Relaxed structures: MgCdS2

Biaxial strain was applied to MgCdS2 in the (0001) plane. Positive strain is tensile. Indices refer to the conventional cell of the ordered crystal (R3m). On the cubic axes of the simpler crystal in which Mg and Cd aren't told apart, (0001) is of the type {111}. The atoms and the rest of the lattice relaxed, so that the only stress is the imposed one.

MgCdS2 (R3m), relaxed in RPBE (SIESTA):
{"group": "R3m", "cell": {"a": 4.176, "c": 20.413}, "sites": [["Cd", "3a", 0, 0, 0.5008], ["Mg", "3a", 0, 0, 0.9991], ["S", "3a", 0, 0, 0.1217], ["S", "3a", 0, 0, 0.6283]]}

MgCdS2 (R3m), -2% biaxial strain in the (0001) plane, relaxed in PBEsol (VASP):
{"group": "R3m", "cell": {"a": 3.984, "c": 20.18}, "sites": [["Cd", "3a", 0, 0, 0.5024], ["Mg", "3a", 0, 0, 0], ["S", "3a", 0, 0, 0.1207], ["S", "3a", 0, 0, 0.6268]]}

MgCdS2 (R3m), -2% biaxial strain in the (0001) plane, relaxed in PBE (GPAW):
{"group": "R3m", "cell": {"a": 4.027, "c": 20.397}, "sites": [["Cd", "3a", 0, 0, 0.4977], ["Mg", "3a", 0, 0, 0], ["S", "3a", 0, 0, 0.3728], ["S", "3a", 0, 0, 0.8795]]}

MgCdS2 (R3m), -2% biaxial strain in the (0001) plane, relaxed in RPBE (SIESTA):
{"group": "R3m", "cell": {"a": 4.092, "c": 20.737}, "sites": [["Cd", "3a", 0, 0, 0.4978], ["Mg", "3a", 0, 0, 0], ["S", "3a", 0, 0, 0.3728], ["S", "3a", 0, 0, 0.8794]]}

MgCdS2 (R3m), -1% biaxial strain in the (0001) plane, relaxed in PBEsol (VASP):
{"group": "R3m", "cell": {"a": 4.024, "c": 20.001}, "sites": [["Cd", "3a", 0, 0, 0.4984], ["Mg", "3a", 0, 0, 0.0006], ["S", "3a", 0, 0, 0.3725], ["S", "3a", 0, 0, 0.8786]]}

MgCdS2 (R3m), -1% biaxial strain in the (0001) plane, relaxed in PBE (GPAW):
{"group": "R3m", "cell": {"a": 4.068, "c": 20.233}, "sites": [["Cd", "3a", 0, 0, 0.5016], ["Mg", "3a", 0, 0, 0.9995], ["S", "3a", 0, 0, 0.1211], ["S", "3a", 0, 0, 0.6278]]}

MgCdS2 (R3m), -1% biaxial strain in the (0001) plane, relaxed in RPBE (SIESTA):
{"group": "R3m", "cell": {"a": 4.134, "c": 20.577}, "sites": [["Cd", "3a", 0, 0, 0.5015], ["Mg", "3a", 0, 0, 0.9996], ["S", "3a", 0, 0, 0.1212], ["S", "3a", 0, 0, 0.6278]]}

MgCdS2 (R3m), +1% biaxial strain in the (0001) plane, relaxed in PBEsol (VASP):
{"group": "R3m", "cell": {"a": 4.106, "c": 19.648}, "sites": [["Cd", "3a", 0, 0, 0.4999], ["Mg", "3a", 0, 0, 0.0017], ["S", "3a", 0, 0, 0.3711], ["S", "3a", 0, 0, 0.8773]]}

MgCdS2 (R3m), +1% biaxial strain in the (0001) plane, relaxed in RPBE (SIESTA):
{"group": "R3m", "cell": {"a": 4.217, "c": 20.259}, "sites": [["Cd", "3a", 0, 0, 0.4998], ["Mg", "3a", 0, 0, 0.0014], ["S", "3a", 0, 0, 0.3711], ["S", "3a", 0, 0, 0.8777]]}

MgCdS2 (R3m), +2% biaxial strain in the (0001) plane, relaxed in PBEsol (VASP):
{"group": "R3m", "cell": {"a": 4.146, "c": 19.475}, "sites": [["Cd", "3a", 0, 0, 0.4994], ["Mg", "3a", 0, 0, 0.9977], ["S", "3a", 0, 0, 0.1234], ["S", "3a", 0, 0, 0.6295]]}

MgCdS2 (R3m), +2% biaxial strain in the (0001) plane, relaxed in PBE (GPAW):
{"group": "R3m", "cell": {"a": 4.191, "c": 19.758}, "sites": [["Cd", "3a", 0, 0, 0.4996], ["Mg", "3a", 0, 0, 0.998], ["S", "3a", 0, 0, 0.1229], ["S", "3a", 0, 0, 0.6295]]}

MgCdS2 (R3m), +2% biaxial strain in the (0001) plane, relaxed in r2SCAN (VASP):
{"group": "R3m", "cell": {"a": 4.162, "c": 19.635}, "sites": [["Cd", "3a", 0, 0, 0.4996], ["Mg", "3a", 0, 0, 0.998], ["S", "3a", 0, 0, 0.1226], ["S", "3a", 0, 0, 0.6298]]}

MgCdS2 (R3m), +2% biaxial strain in the (0001) plane, relaxed in RPBE (SIESTA):
{"group": "R3m", "cell": {"a": 4.259, "c": 20.107}, "sites": [["Cd", "3a", 0, 0, 0.5004], ["Mg", "3a", 0, 0, 0.0018], ["S", "3a", 0, 0, 0.3706], ["S", "3a", 0, 0, 0.8772]]}

MgCdS2 (R3m), +2% biaxial strain in the (0001) plane, other dimensions held, relaxed in PBEsol (VASP):
{"group": "R3m", "cell": {"a": 4.146, "c": 19.823}, "sites": [["Cd", "3a", 0, 0, 0.5], ["Mg", "3a", 0, 0, 0.9984], ["S", "3a", 0, 0, 0.1229], ["S", "3a", 0, 0, 0.6286]]}

MgCdS2 (R3m), +2% biaxial strain in the (0001) plane, other dimensions held, relaxed in PBE (GPAW):
{"group": "R3m", "cell": {"a": 4.191, "c": 20.072}, "sites": [["Cd", "3a", 0, 0, 0.5001], ["Mg", "3a", 0, 0, 0.9986], ["S", "3a", 0, 0, 0.1225], ["S", "3a", 0, 0, 0.6288]]}

MgCdS2 (R3m), +2% biaxial strain in the (0001) plane, other dimensions held, relaxed in RPBE (SIESTA):
{"group": "R3m", "cell": {"a": 4.259, "c": 20.412}, "sites": [["Cd", "3a", 0, 0, 0.4999], ["Mg", "3a", 0, 0, 0.0013], ["S", "3a", 0, 0, 0.3712], ["S", "3a", 0, 0, 0.8776]]}
